Relaxed structures: TiNbRu2Co2

In TiNbRu2Co2, every Ti atom was replaced by Al, Zr or Ta. Each began in the structure of TiNbRu2Co2, and the atoms and the lattice relaxed within its symmetry.

TiNbRu2Co2 (Imm2), unstable to distortion according to a learned potential, relaxed in r2SCAN+rVV10:
{"group": "Imm2", "cell": {"a": 4.761, "b": 4.967, "c": 6.903}, "sites": [["Co", "4c", 0.2489, 0.5, 0.8793], ["Nb", "2a", 0, 0, 0.9985], ["Ru", "4d", 0, 0.25, 0.6251], ["Ti", "2b", 0, 0.5, 0.2427]]}

AlNbRu2Co2 (Imm2), unstable to distortion according to a learned potential, relaxed in PBEsol:
{"group": "Imm2", "cell": {"a": 4.719, "b": 4.98, "c": 6.826}, "sites": [["Al", "2b", 0, 0.5, 0.2427], ["Co", "4c", 0.2453, 0.5, 0.8824], ["Nb", "2a", 0, 0, 0.9954], ["Ru", "4d", 0, 0.2501, 0.6235]]}

AlNbRu2Co2 (Imm2), unstable to distortion according to a learned potential, relaxed in r2SCAN+rVV10:
{"group": "Imm2", "cell": {"a": 4.726, "b": 4.988, "c": 6.833}, "sites": [["Al", "2b", 0, 0.5, 0.2428], ["Co", "4c", 0.2453, 0.5, 0.8823], ["Nb", "2a", 0, 0, 0.9962], ["Ru", "4d", 0, 0.2497, 0.6233]]}

ZrNbRu2Co2 (Imm2), relaxed in PBEsol:
{"group": "Imm2", "cell": {"a": 4.851, "b": 5.006, "c": 7.001}, "sites": [["Co", "4c", 0.2492, 0.5, 0.8774], ["Nb", "2a", 0, 0, 0.9989], ["Ru", "4d", 0, 0.2506, 0.6251], ["Zr", "2b", 0, 0.5, 0.2462]]}

ZrNbRu2Co2 (Imm2), relaxed in r2SCAN+rVV10:
{"group": "Imm2", "cell": {"a": 4.864, "b": 5.02, "c": 7.022}, "sites": [["Co", "4c", 0.2491, 0.5, 0.8774], ["Nb", "2a", 0, 0, 0.9992], ["Ru", "4d", 0, 0.2507, 0.6251], ["Zr", "2b", 0, 0.5, 0.2459]]}

TaNbRu2Co2 (Imm2), unstable to distortion according to a learned potential, relaxed in r2SCAN+rVV10:
{"group": "Imm2", "cell": {"a": 4.795, "b": 4.991, "c": 6.907}, "sites": [["Co", "4c", 0.2498, 0, 0.376], ["Nb", "2a", 0, 0, 0.0038], ["Ru", "4d", 0, 0.2501, 0.6251], ["Ta", "2b", 0, 0.5, 0.2438]]}

ZrNbRu2Co2 (Imm2), held on the lattice of TiNbRu2Co2, relaxed in r2SCAN:
{"group": "Imm2", "cell": {"a": 4.773, "b": 4.979, "c": 6.923}, "sites": [["Co", "4c", 0.2495, 0.5, 0.8767], ["Nb", "2a", 0, 0, 0.0003], ["Ru", "4d", 0, 0.2505, 0.6251], ["Zr", "2b", 0, 0.5, 0.246]]}

ZrNbRu2Co2 (Imm2), held on the lattice of TiNbRu2Co2, relaxed in PBEsol:
{"group": "Imm2", "cell": {"a": 4.752, "b": 4.955, "c": 6.887}, "sites": [["Co", "4c", 0.2497, 0.5, 0.8766], ["Nb", "2a", 0, 0, 0.0001], ["Ru", "4d", 0, 0.2504, 0.6252], ["Zr", "2b", 0, 0.5, 0.2465]]}

ZrNbRu2Co2 (Imm2), held on the lattice of TiNbRu2Co2, relaxed in r2SCAN+rVV10:
{"group": "Imm2", "cell": {"a": 4.761, "b": 4.967, "c": 6.903}, "sites": [["Co", "4c", 0.2496, 0.5, 0.8766], ["Nb", "2a", 0, 0, 0.0004], ["Ru", "4d", 0, 0.2504, 0.6251], ["Zr", "2b", 0, 0.5, 0.2461]]}
